Relaxed structures: PbO

Shear strain was applied to PbO between [001] and [100]. The strain is the decrease of the right angle between them, in hundredths of a radian. Only the atoms relaxed in the strained cells.

PbO (Pbcm), +2.25% shear strain between [001] and [100], relaxed in PBE+D3(BJ) (VASP):
{"group": "P2_1/c", "cell": {"a": 5.864, "b": 5.529, "c": 4.793, "beta": 91.29}, "sites": [["O", "4e", 0.1414, 0.0883, 0.7539], ["Pb", "4e", 0.2332, 0.0099, 0.2548]]}

PbO (Pbcm), +4.5% shear strain between [001] and [100], relaxed in PBE+D3(BJ) (VASP):
{"group": "P2_1/c", "cell": {"a": 5.865, "b": 5.529, "c": 4.794, "beta": 92.58}, "sites": [["O", "4e", 0.1417, 0.0883, 0.7579], ["Pb", "4e", 0.2332, 0.0098, 0.2595]]}

PbO (Pbcm), +6.75% shear strain between [001] and [100], relaxed in PBE+D3(BJ) (VASP):
{"group": "P2_1/c", "cell": {"a": 5.867, "b": 5.529, "c": 4.795, "beta": 93.87}, "sites": [["O", "4e", 0.1423, 0.0884, 0.7617], ["Pb", "4e", 0.2331, 0.0095, 0.2644]]}
